Computed properties of TiNbSi4 (Pmma)

The starting structure is that of TiSi2 (Cmcm), with 1/2 of the Ti replaced by Nb in one ordered arrangement.

VASP relaxed the cell in PBEsol, with PBE PAW potentials (Si, Ti_sv, Nb_sv), a 450 eV cutoff, Gaussian smearing of 0.1 eV. A copy was also relaxed with the machine-learned potential PET-MAD-S 1.6.

Computing times, on virtual CPUs of a shared server
Method | k-points | One run
PBEsol (VASP) | 9×9×2 | 3.6 min on 1 CPU
r2SCAN (VASP) | 9×9×2 | 5.3 min on 2 CPUs
PET-MAD-S 1.6 | n/a | under 1 s on 1 CPU
One run is the wall time to compute the 12-atom cell from scratch, at fixed geometry with those k-points, plus any analysis of its bands, orbitals and charges, which differs between methods.

The density of states is a broadened average over interpolated bands, and can be 20% or more from the value at the Fermi level itself.

The crystal is orthorhombic (Pmma). Its primitive cell in extended XYZ format, in Å:
12
Lattice="3.5682 0 0 0 3.5196 0 0 0 13.6593" pbc="T T T"
Si 0.892 1.76 12.857
Si 2.676 1.76 0.803
Si 0.892 1.76 3.313
Si 2.676 1.76 10.346
Si 0.892 0 6.019
Si 2.676 0 7.64
Si 0.892 0 10.363
Si 2.676 0 3.297
Ti 0.892 0 1.363
Ti 2.676 0 12.297
Nb 0.892 1.76 8.349
Nb 2.676 1.76 5.31

At 0 K, PET-MAD-S 1.6 finds no imaginary vibration in a supercell of 48 atoms.

Property | PBEsol | PET-MAD-S 1.6
Formation energy (eV/atom) | −0.588 | −0.506
Volume per atom (Å³) | 14.30 | 14.43
Bulk modulus (GPa) | n/a | 142
Density of states within 0.4 eV of E_F (states/eV per atom) | 0.36 | n/a

It has no band gap in PBEsol, and the states at the Fermi level are mainly Nb d and Ti d.